Trigonal SnVSe2Te2 from first principles

This crystal was built from MoVSe2Te2 (P3m1; itself made from MoTe2 by substitution) by replacing Mo by Sn.

Structure relaxed by r2SCAN+rVV10 in our DFT code. Also run on that structure: the hybrid HSE06 (our DFT code). Relaxed separately: rVV10 (our DFT code).

Computing times, on virtual CPUs of a shared AMD EPYC server
Method | k-points | One run
r2SCAN+rVV10 (our DFT code) | 13×13×3 | 86 s on 2 CPUs
rVV10 (our DFT code) | 13×13×3 | 1.7 min on 1 CPU
LAK (VASP) | 13×13×3 | not given
HSE06 (our DFT code) | 11×11×3 | 2.1 min on 12 CPUs
PBEsol+DMFT (w2dynamics) | 10×10×2 | not given
One run is the wall time to compute the 6-atom cell from scratch, at fixed geometry with those k-points, plus any analysis of its bands, orbitals and charges, which differs between methods. DMFT's k-points and times are for primitive cells, which can have fewer atoms, and one run covers its bands and all the iterations of its loop.

A machine-learned potential finds that this structure, once disturbed, distorts and gains at least 62 meV per atom. r2SCAN+rVV10 tends to overstate a metal's moments. HSE06 tends to make a metal's bands too wide and its moments too large, so a GGA is often nearer to measurement. The density of states is a broadened average over interpolated bands, and can be 20% or more from the value at the Fermi level itself. Bulk SnVSe2Te2 was computed with parallel spins. At its relaxed geometry under rVV10, the lower of two antiparallel starts ends within 15 meV per magnetic atom, so the true order is left open. That test may not hold for r2SCAN+rVV10, which finds much larger moments.

data_SnVSe2Te2
_symmetry_space_group_name_H-M 'P3m1'
_symmetry_Int_Tables_number 156
_cell_length_a 3.583
_cell_length_b 3.583
_cell_length_c 14.07
_cell_angle_alpha 90
_cell_angle_beta 90
_cell_angle_gamma 120
loop_
_atom_site_label
_atom_site_fract_x
_atom_site_fract_y
_atom_site_fract_z
V1 0.6667 0.3333 0.7714
Se1 0.6667 0.3333 0.0981
Se2 0.3333 0.6667 0.8746
Sn1 0.3333 0.6667 0.2176
Te1 0.3333 0.6667 0.6441
Te2 0.6667 0.3333 0.3942

Method | Formation energy (eV/atom) | Spin moment per atom (μB) | Volume per atom (Å³) | Density of states at E_F (states/eV per atom)
r2SCAN+rVV10 | −0.290 | 0.17 | 26.07 | 0.43
HSE06 | n/a | 0.18 | n/a | 0.35
rVV10 | −0.190 | 0.16 | 27.09 | 0.52

It has no band gap in r2SCAN+rVV10, and the states at the Fermi level are mainly Te p and V d. It has none in HSE06 either. Dynamical mean-field theory (PBEsol+DMFT in w2dynamics; U = 4.9 eV and J = 0.64 eV on V d; a static U of 3 eV on Se p and 2 eV on Te p) describes the paramagnet at 600 K. Such results depend on U and J, and some true Mott insulators stay metals. The paramagnet is a metal whose quasiparticles are damped, so its mass enhancement is rough. It has a mass enhancement of 1.6 and unscreened d moments of up to 0.8 μB.

At 0 K, r2SCAN+rVV10 finds no imaginary vibration at the zone centre, though rVV10 finds a vibration that is very soft or unstable.